CoCu3 (Pmmm)

This crystal was derived from PtCu3 (Pmmm; itself made from Cu by substitution) by replacing Pt by Co.

PBE: plane-wave DFT (Quantum ESPRESSO), gave the structure
PET-OMat-S: machine-learned potential, relaxed for itself

Computing times, on virtual CPUs of a shared server
Method | k-points | One run
PBE (Quantum ESPRESSO) | 13×10×7 | 2.4 min on 8 CPUs
PET-OMat-S | n/a | under 1 s on 1 CPU
One run is the wall time to compute the 4-atom cell from scratch, at fixed geometry with those k-points, plus any analysis of its bands, orbitals and charges, which differs between methods.

The density of states is a broadened average over interpolated bands, and can be 20% or more from the value at the Fermi level itself. The Fermi velocity is from interpolated bands, which at times puts it 10 to 20% too low. Bulk CoCu3 was computed with parallel spins. At its relaxed geometry under PBE, one antiparallel start ends about 185 meV per magnetic atom higher, and no other order was tried.

The crystal is orthorhombic (Pmmm). Its primitive cell in extended XYZ format, in Å:
4
Lattice="2.4939 0 0 0 3.6576 0 0 0 5.1125" pbc="T T T"
Cu 1.247 1.829 3.852
Cu 0 0 2.556
Cu 1.247 1.829 1.261
Co 0 0 0

Property | PBE | PET-OMat-S
Formation energy (eV/atom) | 0.134 | 0.125
Spin moment per atom (μB) | 0.40 | n/a
Volume per atom (Å³) | 11.66 | 11.58
Bulk modulus (GPa) | n/a | 154
Density of states at E_F (states/eV per atom) | 0.86 | n/a
Mean Fermi velocity (10⁵ m/s) | 2.9 | n/a

It has no band gap in PBE, and the states at the Fermi level are mainly Co d and Cu d. Local-orbital LDA in the program SIESTA disagrees on the volume per atom, giving 10.70 Å³.

At 0 K, PET-OMat-S finds no imaginary vibration in a supercell of 64 atoms. In PBE it is unstable against its elements.